Relaxed structures: Ta10Ge5Si

Biaxial strain was applied to Ta10Ge5Si in the (001) plane. Positive strain is tensile. Indices refer to the conventional cell of the ordered crystal (Fmm2). On the tetragonal axes of the simpler crystal in which Si and Ge aren't told apart, (001) is of the type {110}. The atoms and the rest of the lattice relaxed, so that the only stress is the imposed one.

Ta10Ge5Si (Fmm2), -1.2% biaxial strain in the (001) plane, relaxed in PBEsol (VASP):
{"group": "Fmm2", "cell": {"a": 9.205, "b": 11.793, "c": 9.398}, "sites": [["Ge", "4a", 0, 0, 0.6348], ["Ge", "8b", 0.25, 0.25, 0.248], ["Ge", "8d", 0.1362, 0, 0.0004], ["Si", "4a", 0, 0, 0.3677], ["Ta", "8c", 0, 0.1503, 0.1647], ["Ta", "8c", 0, 0.1535, 0.8397], ["Ta", "8d", 0.2481, 0, 0.2514], ["Ta", "16e", 0.1601, 0.1533, 0.4972]]}

Ta10Ge5Si (Fmm2), +1.2% biaxial strain in the (001) plane, relaxed in PBEsol (VASP):
{"group": "Fmm2", "cell": {"a": 9.428, "b": 12.079, "c": 9.229}, "sites": [["Ge", "4a", 0, 0, 0.6364], ["Ge", "8b", 0.25, 0.25, 0.2483], ["Ge", "8d", 0.135, 0, 0.9997], ["Si", "4a", 0, 0, 0.3667], ["Ta", "8c", 0, 0.1517, 0.1647], ["Ta", "8c", 0, 0.1554, 0.8393], ["Ta", "8d", 0.2478, 0, 0.2511], ["Ta", "16e", 0.1598, 0.1522, 0.4977]]}

Ta10Ge5Si (Fmm2), +2.4% biaxial strain in the (001) plane, relaxed in PBEsol (VASP):
{"group": "Fmm2", "cell": {"a": 9.54, "b": 12.223, "c": 9.15}, "sites": [["Ge", "4a", 0, 0, 0.3625], ["Ge", "8b", 0.25, 0.25, 0.2517], ["Ge", "8d", 0.1341, 0, 0.0006], ["Si", "4a", 0, 0, 0.634], ["Ta", "8c", 0, 0.1525, 0.8352], ["Ta", "8c", 0, 0.1565, 0.1608], ["Ta", "8d", 0.2476, 0, 0.7491], ["Ta", "16e", 0.1596, 0.1515, 0.5022]]}

Ta10Ge5Si (Fmm2), +2.4% biaxial strain in the (001) plane, other dimensions held, relaxed in PBEsol (VASP):
{"group": "Fmm2", "cell": {"a": 9.54, "b": 12.223, "c": 9.312}, "sites": [["Ge", "4a", 0, 0, 0.3629], ["Ge", "8b", 0.25, 0.25, 0.2519], ["Ge", "8d", 0.1352, 0, 0.0003], ["Si", "4a", 0, 0, 0.6335], ["Ta", "8c", 0, 0.1516, 0.8352], ["Ta", "8c", 0, 0.1558, 0.1604], ["Ta", "8d", 0.2476, 0, 0.7488], ["Ta", "16e", 0.1595, 0.152, 0.5026]]}
